Relaxed structures: NbWS4

In NbWS4, one Nb atom in 4 was replaced by Sb, Ta or Bi. All runs used one cell of 24 atoms, in which the atoms and the lattice relaxed.

Sb substituting for Nb in NbWS4 (P-6m2), 1 in 4, relaxed in rVV10:
{"group": "P-6m2", "cell": {"a": 6.677, "c": 12.36}, "sites": [["Nb", "3k", 0.5051, 0.0101, 0.5], ["S", "2g", 0, 0, 0.1248], ["S", "2h", "1/3", "2/3", 0.3742], ["S", "6n", 0.0004, 0.5002, 0.1247], ["S", "6n", 0.3555, 0.1777, 0.3659], ["Sb", "1b", 0, 0, 0.5], ["W", "1c", "1/3", "2/3", 0], ["W", "3j", 0.3334, 0.1667, 0]]}

Ta substituting for Nb in NbWS4 (P-6m2), 1 in 4, relaxed in rVV10:
{"group": "P-6m2", "cell": {"a": 6.582, "c": 12.344}, "sites": [["Nb", "3k", 0.0062, 0.5031, 0.5], ["S", "2g", 0, 0, 0.1261], ["S", "2h", "1/3", "2/3", 0.3681], ["S", "6n", 0.3331, 0.1666, 0.371], ["S", "6n", 0.5, 0.0001, 0.126], ["Ta", "1b", 0, 0, 0.5], ["W", "1c", "1/3", "2/3", 0], ["W", "3j", 0.3333, 0.1666, 0]]}

Bi substituting for Nb in NbWS4 (P-6m2), 1 in 4, relaxed in rVV10:
{"group": "P-6m2", "cell": {"a": 6.715, "c": 12.362}, "sites": [["Bi", "1b", 0, 0, 0.5], ["Nb", "3k", 0.5063, 0.0126, 0.5], ["S", "2g", 0, 0, 0.1244], ["S", "2h", "1/3", "2/3", 0.375], ["S", "6n", 0.0004, 0.5002, 0.1242], ["S", "6n", 0.3633, 0.1817, 0.3639], ["W", "1c", "1/3", "2/3", 0], ["W", "3j", 0.3334, 0.1667, 0]]}
